Relaxed structures: Y2H2BrI3

One point defect at a time was put into Y2H2BrI3: Y vacancy (site 1 of 2); I vacancy (site 1 of 3); Ar interstitial. The perfect cell has 32 atoms. Its lattice was held, and the atoms relaxed.

Y2H2BrI3 (P3m1), relaxed in r2SCAN+D3(BJ) (VASP):
{"group": "P3m1", "cell": {"a": 3.946, "c": 15.113}, "sites": [["Br", "1b", "1/3", "2/3", 0.6347], ["H", "1a", 0, 0, 0.5098], ["H", "1b", "1/3", "2/3", 0.9966], ["I", "1a", 0, 0, 0.137], ["I", "1a", 0, 0, 0.8561], ["I", "1b", "1/3", "2/3", 0.3708], ["Y", "1c", "2/3", "1/3", 0.5119], ["Y", "1c", "2/3", "1/3", 0.9964]]}

Y2H2BrI3 (P3m1), relaxed in rev-vdW-DF2 (VASP):
{"group": "P3m1", "cell": {"a": 3.934, "c": 15.018}, "sites": [["Br", "1c", "2/3", "1/3", 0.3643], ["H", "1b", "1/3", "2/3", 0.4908], ["H", "1c", "2/3", "1/3", 0.0031], ["I", "1b", "1/3", "2/3", 0.1447], ["I", "1b", "1/3", "2/3", 0.8616], ["I", "1c", "2/3", "1/3", 0.6306], ["Y", "1a", 0, 0, 0.0033], ["Y", "1a", 0, 0, 0.4884]]}

Y2H2BrI3 (P3m1), relaxed in LDA (SIESTA):
{"group": "P3m1", "cell": {"a": 3.875, "c": 14.684}, "sites": [["Br", "1b", "1/3", "2/3", 0.3632], ["H", "1a", 0, 0, 0.4903], ["H", "1b", "1/3", "2/3", 0.0037], ["I", "1a", 0, 0, 0.146], ["I", "1a", 0, 0, 0.8614], ["I", "1b", "1/3", "2/3", 0.6306], ["Y", "1c", "2/3", "1/3", 0.0039], ["Y", "1c", "2/3", "1/3", 0.4877]]}

A neutral Y vacancy (site 1 of 2) in Y2H2BrI3 (P3m1), 32-atom cell, spin-polarized, relaxed in r2SCAN+D3(BJ) (VASP):
{"group": "P3m1", "cell": {"a": 7.892, "c": 15.113}, "sites": [["Br", "1b", "1/3", "2/3", 0.3661], ["Br", "3d", 0.3334, 0.1667, 0.366], ["H", "1b", "1/3", "2/3", 0.0027], ["H", "1c", "2/3", "1/3", 0.4909], ["H", "3d", 0.1666, 0.3332, 0.491], ["H", "3d", 0.3858, 0.1929, 0.0023], ["I", "1b", "1/3", "2/3", 0.6299], ["I", "1c", "2/3", "1/3", 0.147], ["I", "1c", "2/3", "1/3", 0.8584], ["I", "3d", 0.1644, 0.3287, 0.8628], ["I", "3d", 0.1647, 0.3294, 0.1433], ["I", "3d", 0.3334, 0.1667, 0.6297], ["Y", "1a", 0, 0, 0.4886], ["Y", "3d", 0.0002, 0.5001, 0.4887], ["Y", "3d", 0.0045, 0.5022, 0.0029]]}

A neutral Y vacancy (site 1 of 2) in Y2H2BrI3 (P3m1), 32-atom cell, spin-polarized, relaxed in rev-vdW-DF2 (VASP):
{"group": "P3m1", "cell": {"a": 7.867, "c": 15.018}, "sites": [["Br", "1c", "2/3", "1/3", 0.3652], ["Br", "3d", 0.1666, 0.3333, 0.3651], ["H", "1a", 0, 0, 0.4917], ["H", "1c", "2/3", "1/3", 0.0022], ["H", "3d", 0.0001, 0.5001, 0.4918], ["H", "3d", 0.1452, 0.2903, 0.0018], ["I", "1a", 0, 0, 0.1474], ["I", "1a", 0, 0, 0.857], ["I", "1c", "2/3", "1/3", 0.6316], ["I", "3d", 0.0033, 0.5017, 0.1442], ["I", "3d", 0.0043, 0.5022, 0.861], ["I", "3d", 0.1666, 0.3333, 0.6312], ["Y", "1b", "1/3", "2/3", 0.4891], ["Y", "3d", 0.3335, 0.1668, 0.4891], ["Y", "3d", 0.3366, 0.1683, 0.0023]]}

A neutral I vacancy (site 1 of 3) in Y2H2BrI3 (P3m1), 32-atom cell, spin-polarized, relaxed in r2SCAN+D3(BJ) (VASP):
{"group": "P3m1", "cell": {"a": 7.892, "c": 15.113}, "sites": [["Br", "1c", "2/3", "1/3", 0.3647], ["Br", "3d", 0.166, 0.332, 0.3641], ["H", "1a", 0, 0, 0.4896], ["H", "1c", "2/3", "1/3", 0.0033], ["H", "3d", 0.0002, 0.5001, 0.4892], ["H", "3d", 0.1621, 0.3242, 0.0087], ["I", "1a", 0, 0, 0.8598], ["I", "1c", "2/3", "1/3", 0.6285], ["I", "3d", 0.0021, 0.5011, 0.8638], ["I", "3d", 0.1669, 0.3338, 0.6281], ["I", "3d", 0.5004, 0.0009, 0.1448], ["Y", "1b", "1/3", "2/3", 0.0055], ["Y", "1b", "1/3", "2/3", 0.4867], ["Y", "3d", 0.3304, 0.1652, 0.0021], ["Y", "3d", 0.3332, 0.1666, 0.4873]]}

A neutral I vacancy (site 1 of 3) in Y2H2BrI3 (P3m1), 32-atom cell, spin-polarized, relaxed in rev-vdW-DF2 (VASP):
{"group": "P3m1", "cell": {"a": 7.867, "c": 15.018}, "sites": [["Br", "1c", "2/3", "1/3", 0.3639], ["Br", "3d", 0.1659, 0.3318, 0.3631], ["H", "1a", 0, 0, 0.4903], ["H", "1c", "2/3", "1/3", 0.0028], ["H", "3d", 0.0003, 0.5001, 0.4898], ["H", "3d", 0.1623, 0.3245, 0.0085], ["I", "1a", 0, 0, 0.8589], ["I", "1c", "2/3", "1/3", 0.63], ["I", "3d", 0.002, 0.501, 0.8623], ["I", "3d", 0.1669, 0.3338, 0.6296], ["I", "3d", 0.5005, 0.0009, 0.1455], ["Y", "1b", "1/3", "2/3", 0.005], ["Y", "1b", "1/3", "2/3", 0.4869], ["Y", "3d", 0.3316, 0.1658, 0.0018], ["Y", "3d", 0.3331, 0.1666, 0.4876]]}

A neutral I vacancy (site 1 of 3) in Y2H2BrI3 (P3m1), 32-atom cell, spin-polarized, relaxed in LDA (SIESTA):
{"group": "P3m1", "cell": {"a": 7.75, "c": 14.684}, "sites": [["Br", "1c", "2/3", "1/3", 0.3624], ["Br", "3d", 0.1661, 0.3322, 0.3619], ["H", "1a", 0, 0, 0.4895], ["H", "1c", "2/3", "1/3", 0.0035], ["H", "3d", 0.0001, 0.5001, 0.4891], ["H", "3d", 0.1622, 0.3244, 0.0099], ["I", "1a", 0, 0, 0.8591], ["I", "1c", "2/3", "1/3", 0.6299], ["I", "3d", 0.0019, 0.5009, 0.8622], ["I", "3d", 0.1669, 0.3337, 0.6295], ["I", "3d", 0.5005, 0.0011, 0.1469], ["Y", "1b", "1/3", "2/3", 0.0055], ["Y", "1b", "1/3", "2/3", 0.4861], ["Y", "3d", 0.3319, 0.166, 0.0025], ["Y", "3d", 0.3332, 0.1666, 0.4867]]}

A neutral Ar interstitial in Y2H2BrI3 (P3m1), 32-atom cell, relaxed in r2SCAN+D3(BJ) (VASP):
{"group": "P3m1", "cell": {"a": 7.892, "c": 15.113}, "sites": [["Ar", "1a", 0, 0, 0.7459], ["Br", "1b", "1/3", "2/3", 0.3506], ["Br", "3d", 0.33, 0.165, 0.3509], ["H", "1b", "1/3", "2/3", 0.0244], ["H", "1c", "2/3", "1/3", 0.4686], ["H", "3d", 0.1668, 0.3335, 0.4739], ["H", "3d", 0.3335, 0.1667, 0.0198], ["I", "1b", "1/3", "2/3", 0.6142], ["I", "1c", "2/3", "1/3", 0.1589], ["I", "1c", "2/3", "1/3", 0.8779], ["I", "3d", 0.1658, 0.3316, 0.1582], ["I", "3d", 0.1729, 0.3459, 0.8852], ["I", "3d", 0.3464, 0.1732, 0.6072], ["Y", "1a", 0, 0, 0.0194], ["Y", "1a", 0, 0, 0.4727], ["Y", "3d", 0.0006, 0.5003, 0.4699], ["Y", "3d", 0.5004, 0.0008, 0.0218]]}

A neutral Ar interstitial in Y2H2BrI3 (P3m1), 32-atom cell, relaxed in rev-vdW-DF2 (VASP):
{"group": "P3m1", "cell": {"a": 7.867, "c": 15.018}, "sites": [["Ar", "1a", 0, 0, 0.746], ["Br", "1b", "1/3", "2/3", 0.3495], ["Br", "3d", 0.3297, 0.1648, 0.3501], ["H", "1b", "1/3", "2/3", 0.0244], ["H", "1c", "2/3", "1/3", 0.4688], ["H", "3d", 0.1668, 0.3336, 0.4747], ["H", "3d", 0.3335, 0.1667, 0.0194], ["I", "1b", "1/3", "2/3", 0.6158], ["I", "1c", "2/3", "1/3", 0.1597], ["I", "1c", "2/3", "1/3", 0.8763], ["I", "3d", 0.1657, 0.3314, 0.1587], ["I", "3d", 0.1735, 0.347, 0.884], ["I", "3d", 0.3475, 0.1738, 0.6084], ["Y", "1a", 0, 0, 0.0188], ["Y", "1a", 0, 0, 0.4734], ["Y", "3d", 0.0007, 0.5003, 0.4701], ["Y", "3d", 0.5005, 0.001, 0.0215]]}
